Relaxed structures: Pb5STe4

Biaxial strain was applied to Pb5STe4 in the (001) plane. Positive strain is tensile. The atoms and the rest of the lattice relaxed, so that the only stress is the imposed one.

Pb5STe4 (I4/mmm), unstable to distortion according to a learned potential, relaxed in r2SCAN (VASP):
{"group": "I4/mmm", "cell": {"a": 4.551, "c": 32.044}, "sites": [["Pb", "2a", 0, 0, 0], ["Pb", "4e", 0, 0, 0.2018], ["Pb", "4e", 0, 0, 0.4076], ["S", "2b", 0, 0, 0.5], ["Te", "4e", 0, 0, 0.0993], ["Te", "4e", 0, 0, 0.3026]]}

Pb5STe4 (I4/mmm), -1.5% biaxial strain in the (001) plane, relaxed in PBE (VASP):
{"group": "I4/mmm", "cell": {"a": 4.514, "c": 32.346}, "sites": [["Pb", "2a", 0, 0, 0], ["Pb", "4e", 0, 0, 0.2023], ["Pb", "4e", 0, 0, 0.4078], ["S", "2b", 0, 0, 0.5], ["Te", "4e", 0, 0, 0.0997], ["Te", "4e", 0, 0, 0.303]]}

Pb5STe4 (I4/mmm), -0.75% biaxial strain in the (001) plane, relaxed in PBE (VASP):
{"group": "I4/mmm", "cell": {"a": 4.549, "c": 32.307}, "sites": [["Pb", "2a", 0, 0, 0], ["Pb", "4e", 0, 0, 0.2021], ["Pb", "4e", 0, 0, 0.4077], ["S", "2b", 0, 0, 0.5], ["Te", "4e", 0, 0, 0.0995], ["Te", "4e", 0, 0, 0.3028]]}

Pb5STe4 (I4/mmm), +0.75% biaxial strain in the (001) plane, relaxed in PBE (VASP):
{"group": "I4/mmm", "cell": {"a": 4.617, "c": 32.232}, "sites": [["Pb", "2a", 0, 0, 0], ["Pb", "4e", 0, 0, 0.2018], ["Pb", "4e", 0, 0, 0.4076], ["S", "2b", 0, 0, 0.5], ["Te", "4e", 0, 0, 0.0993], ["Te", "4e", 0, 0, 0.3026]]}

Pb5STe4 (I4/mmm), +1.5% biaxial strain in the (001) plane, relaxed in PBE (VASP):
{"group": "I4/mmm", "cell": {"a": 4.652, "c": 32.196}, "sites": [["Pb", "2a", 0, 0, 0], ["Pb", "4e", 0, 0, 0.2017], ["Pb", "4e", 0, 0, 0.4076], ["S", "2b", 0, 0, 0.5], ["Te", "4e", 0, 0, 0.0992], ["Te", "4e", 0, 0, 0.3025]]}

Pb5STe4 (I4/mmm), +1.5% biaxial strain in the (001) plane, relaxed in r2SCAN (VASP):
{"group": "I4/mmm", "cell": {"a": 4.62, "c": 31.974}, "sites": [["Pb", "2a", 0, 0, 0], ["Pb", "4e", 0, 0, 0.2016], ["Pb", "4e", 0, 0, 0.4076], ["S", "2b", 0, 0, 0.5], ["Te", "4e", 0, 0, 0.0991], ["Te", "4e", 0, 0, 0.3025]]}

Pb5STe4 (I4/mmm), +1.5% biaxial strain in the (001) plane, other dimensions held, relaxed in PBE (VASP):
{"group": "I4/mmm", "cell": {"a": 4.652, "c": 32.269}, "sites": [["Pb", "2a", 0, 0, 0], ["Pb", "4e", 0, 0, 0.2017], ["Pb", "4e", 0, 0, 0.4077], ["S", "2b", 0, 0, 0.5], ["Te", "4e", 0, 0, 0.0992], ["Te", "4e", 0, 0, 0.3025]]}
